Relaxed structures: Ge3N2P2

In Ge3N2P2, every Ge atom was replaced by Si, Sn or Pb. Each began in the structure of Ge3N2P2, and the atoms and the lattice relaxed within its symmetry.

Si3N2P2 (Pm), held on the lattice of Ge3N2P2, relaxed in PBE (VASP):
{"group": "Pm", "cell": {"a": 7.889, "b": 3.273, "c": 9.237, "beta": 104.97}, "sites": [["N", "1a", 0.2975, 0, 0.3486], ["N", "1a", 0.6755, 0, 0.3174], ["N", "1b", 0.6682, 0.5, 0.5809], ["N", "1b", 0.977, 0.5, 0.3077], ["P", "1a", 0.0497, 0, 0.6887], ["P", "1a", 0.8728, 0, 0.9955], ["P", "1b", 0.226, 0.5, 0.6398], ["P", "1b", 0.3649, 0.5, 0.0561], ["Si", "1a", 0.4389, 0, 0.2226], ["Si", "1a", 0.7365, 0, 0.5192], ["Si", "1a", 0.8686, 0, 0.2471], ["Si", "1b", 0.0462, 0.5, 0.9459], ["Si", "1b", 0.2051, 0.5, 0.3884], ["Si", "1b", 0.5731, 0.5, 0.7419]]}
